Relaxed structures: CdHg3Zn2S6

The amount of Al in CdHg3Zn2S6 was varied, by putting it in place of one Zn atom (site 1 of 2) in cells of 48 and 24 atoms. In each cell the atoms and the lattice relaxed.

CdHg3Zn2S6 (P3m1), relaxed in r2SCAN+rVV10:
{"group": "P3m1", "cell": {"a": 4.012, "c": 20.041}, "sites": [["Cd", "1b", "1/3", "2/3", 0.8301], ["Hg", "1a", 0, 0, 0.007], ["Hg", "1a", 0, 0, 0.508], ["Hg", "1c", "2/3", "1/3", 0.3313], ["S", "1a", 0, 0, 0.1328], ["S", "1a", 0, 0, 0.6339], ["S", "1b", "1/3", "2/3", 0.2807], ["S", "1b", "1/3", "2/3", 0.9551], ["S", "1c", "2/3", "1/3", 0.4563], ["S", "1c", "2/3", "1/3", 0.7823], ["Zn", "1b", "1/3", "2/3", 0.1655], ["Zn", "1c", "2/3", "1/3", 0.6669]]}

Al substituting for Zn (site 1 of 2) in CdHg3Zn2S6 (P3m1), 12.5% Al, relaxed in r2SCAN:
{"group": "P3m1", "cell": {"a": 8.102, "c": 20.159}, "sites": [["Al", "1a", 0, 0, 0.6684], ["Cd", "1b", "1/3", "2/3", 0.8324], ["Cd", "3d", 0.3371, 0.1686, 0.8314], ["Hg", "1a", 0, 0, 0.3247], ["Hg", "1c", "2/3", "1/3", 0.0051], ["Hg", "1c", "2/3", "1/3", 0.5023], ["Hg", "3d", 0.0016, 0.5008, 0.3315], ["Hg", "3d", 0.1637, 0.3274, 0.5039], ["Hg", "3d", 0.1669, 0.3338, 0.008], ["S", "1a", 0, 0, 0.453], ["S", "1a", 0, 0, 0.7806], ["S", "1b", "1/3", "2/3", 0.2812], ["S", "1b", "1/3", "2/3", 0.9562], ["S", "1c", "2/3", "1/3", 0.1314], ["S", "1c", "2/3", "1/3", 0.6327], ["S", "3d", 0.0014, 0.5007, 0.7832], ["S", "3d", 0.0024, 0.5012, 0.4578], ["S", "3d", 0.1607, 0.3214, 0.6358], ["S", "3d", 0.1666, 0.3332, 0.1335], ["S", "3d", 0.331, 0.1655, 0.9551], ["S", "3d", 0.3371, 0.1686, 0.2807], ["Zn", "1b", "1/3", "2/3", 0.1661], ["Zn", "3d", 0.3352, 0.1676, 0.1656], ["Zn", "3d", 0.5052, 0.0103, 0.669]]}

Al substituting for Zn (site 1 of 2) in CdHg3Zn2S6 (P3m1), 12.5% Al, relaxed in PBEsol:
{"group": "P3m1", "cell": {"a": 8.05, "c": 19.932}, "sites": [["Al", "1a", 0, 0, 0.6675], ["Cd", "1b", "1/3", "2/3", 0.8323], ["Cd", "3d", 0.3372, 0.1686, 0.8312], ["Hg", "1a", 0, 0, 0.326], ["Hg", "1c", "2/3", "1/3", 0.005], ["Hg", "1c", "2/3", "1/3", 0.503], ["Hg", "3d", 0.0012, 0.5006, 0.3309], ["Hg", "3d", 0.1644, 0.3288, 0.5038], ["Hg", "3d", 0.1668, 0.3336, 0.0074], ["S", "1a", 0, 0, 0.454], ["S", "1a", 0, 0, 0.7813], ["S", "1b", "1/3", "2/3", 0.2817], ["S", "1b", "1/3", "2/3", 0.9567], ["S", "1c", "2/3", "1/3", 0.1317], ["S", "1c", "2/3", "1/3", 0.6327], ["S", "3d", 0.0016, 0.5008, 0.7836], ["S", "3d", 0.0017, 0.5009, 0.4578], ["S", "3d", 0.1623, 0.3245, 0.6352], ["S", "3d", 0.1666, 0.3332, 0.1335], ["S", "3d", 0.3313, 0.1657, 0.9555], ["S", "3d", 0.3362, 0.1681, 0.2814], ["Zn", "1b", "1/3", "2/3", 0.1657], ["Zn", "3d", 0.3348, 0.1674, 0.1654], ["Zn", "3d", 0.5045, 0.009, 0.6684]]}

Al substituting for Zn (site 1 of 2) in CdHg3Zn2S6 (P3m1), 12.5% Al, relaxed in r2SCAN+rVV10:
{"group": "P3m1", "cell": {"a": 8.05, "c": 20.096}, "sites": [["Al", "1a", 0, 0, 0.6682], ["Cd", "1b", "1/3", "2/3", 0.8326], ["Cd", "3d", 0.3373, 0.1687, 0.8314], ["Hg", "1a", 0, 0, 0.3241], ["Hg", "1c", "2/3", "1/3", 0.0052], ["Hg", "1c", "2/3", "1/3", 0.5027], ["Hg", "3d", 0.0019, 0.501, 0.3321], ["Hg", "3d", 0.1632, 0.3264, 0.5044], ["Hg", "3d", 0.1669, 0.3338, 0.0085], ["S", "1a", 0, 0, 0.4521], ["S", "1a", 0, 0, 0.7804], ["S", "1b", "1/3", "2/3", 0.281], ["S", "1b", "1/3", "2/3", 0.9562], ["S", "1c", "2/3", "1/3", 0.1312], ["S", "1c", "2/3", "1/3", 0.6325], ["S", "3d", 0.0016, 0.5008, 0.7828], ["S", "3d", 0.0028, 0.5014, 0.4579], ["S", "3d", 0.1612, 0.3224, 0.6355], ["S", "3d", 0.1666, 0.3332, 0.1337], ["S", "3d", 0.3306, 0.1653, 0.955], ["S", "3d", 0.338, 0.169, 0.2805], ["Zn", "1b", "1/3", "2/3", 0.166], ["Zn", "3d", 0.3356, 0.1678, 0.1655], ["Zn", "3d", 0.5048, 0.0095, 0.6685]]}

Al substituting for Zn (site 1 of 2) in CdHg3Zn2S6 (P3m1), 25% Al, relaxed in r2SCAN:
24
Lattice="4.0604 0 0 -2.0302 3.5164 0 0 0 40.2117" pbc="T T T"
Hg 0 0 0.093
S 0 0 2.647
Zn 0 2.344 3.281
S 0 2.344 5.617
Hg 2.03 1.172 6.573
S 2.03 1.172 9.157
Hg 0 0 10.059
S 0 0 12.833
Al 2.03 1.172 13.425
S 2.03 1.172 15.709
Cd 0 2.344 16.743
S 0 2.344 19.223
Hg 0 0 20.291
S 0 0 22.809
Zn 0 2.344 23.485
S 0 2.344 25.787
Hg 2.03 1.172 26.796
S 2.03 1.172 29.31
Hg 0 0 30.326
S 0 0 32.867
Zn 2.03 1.172 33.526
S 2.03 1.172 35.849
Cd 0 2.344 36.778
S 0 2.344 39.305

Al substituting for Zn (site 1 of 2) in CdHg3Zn2S6 (P3m1), 25% Al, relaxed in PBEsol:
24
Lattice="4.038 0 0 -2.019 3.497 0 0 0 39.6926" pbc="T T T"
Hg 0 0 0.094
S 0 0 2.632
Zn 0 2.331 3.25
S 0 2.331 5.577
Hg 2.019 1.166 6.505
S 2.019 1.166 9.063
Hg 0 0 9.952
S 0 0 12.637
Al 2.019 1.166 13.217
S 2.019 1.166 15.508
Cd 0 2.331 16.505
S 0 2.331 18.972
Hg 0 0 20.001
S 0 0 22.504
Zn 0 2.331 23.161
S 0 2.331 25.458
Hg 2.019 1.166 26.433
S 2.019 1.166 28.933
Hg 0 0 29.921
S 0 0 32.445
Zn 2.019 1.166 33.088
S 2.019 1.166 35.403
Cd 0 2.331 36.309
S 0 2.331 38.818

Al substituting for Zn (site 1 of 2) in CdHg3Zn2S6 (P3m1), 25% Al, relaxed in r2SCAN+rVV10:
24
Lattice="4.0372 0 0 -2.0186 3.4963 0 0 0 40.0513" pbc="T T T"
Hg 0 0 0.106
S 0 0 2.644
Zn 0 2.331 3.272
S 0 2.331 5.596
Hg 2.019 1.165 6.562
S 2.019 1.165 9.121
Hg 0 0 10.037
S 0 0 12.768
Al 2.019 1.165 13.354
S 2.019 1.165 15.634
Cd 0 2.331 16.67
S 0 2.331 19.139
Hg 0 0 20.211
S 0 0 22.716
Zn 0 2.331 23.384
S 0 2.331 25.678
Hg 2.019 1.165 26.69
S 2.019 1.165 29.19
Hg 0 0 30.21
S 0 0 32.738
Zn 2.019 1.165 33.389
S 2.019 1.165 35.704
Cd 0 2.331 36.638
S 0 2.331 39.151
